Relaxed structures: La3InN

The amount of Bi in strained La3InN was varied, by putting it in place of one In atom in cells of 30 and 20 atoms. In each cell the atoms and the lattice normal to the strained plane relaxed.

La3InN (P4/mmm), under -1.2% of biaxial strain in the (001) plane, relaxed in PBEsol (VASP):
{"group": "P4/mmm", "cell": {"a": 5.003, "c": 5.095}, "sites": [["In", "1a", 0, 0, 0], ["La", "1c", 0.5, 0.5, 0], ["La", "2e", 0, 0.5, 0.5], ["N", "1d", 0.5, 0.5, 0.5]]}

Bi substituting for In in La3InN (P4/mmm), under -1.2% of biaxial strain in the (001) plane, 16.7% Bi, relaxed in PBEsol (VASP):
{"group": "C2/m", "cell": {"a": 14.274, "b": 10.006, "c": 11.352, "beta": 109.34}, "sites": [["Bi", "2a", 0, 0, 0], ["In", "2b", 0, 0.5, 0], ["In", "4i", 0.1667, 0, 0.6667], ["In", "4i", 0.1668, 0.5, 0.6671], ["La", "4f", 0.25, 0.25, 0.5], ["La", "4h", 0, 0.2504, 0.5], ["La", "4i", 0.0833, 0, 0.3343], ["La", "4i", 0.0837, 0.5, 0.334], ["La", "4i", 0.2499, 0.5, 0.0006], ["La", "8j", 0.0835, 0.2507, 0.8331], ["La", "8j", 0.1668, 0.2503, 0.1669], ["N", "4e", 0.25, 0.25, 0], ["N", "8j", 0.0833, 0.2498, 0.3334]]}

Bi substituting for In in La3InN (P4/mmm), under -1.2% of biaxial strain in the (001) plane, 25% Bi, relaxed in PBEsol (VASP):
{"group": "I4/mmm", "cell": {"a": 10.006, "c": 10.178}, "sites": [["Bi", "2a", 0, 0, 0], ["In", "2b", 0, 0, 0.5], ["In", "4c", 0, 0.5, 0], ["La", "8h", 0.2497, 0.2497, 0.5], ["La", "16n", 0, 0.2503, 0.2506], ["N", "8f", 0.25, 0.25, 0.25]]}
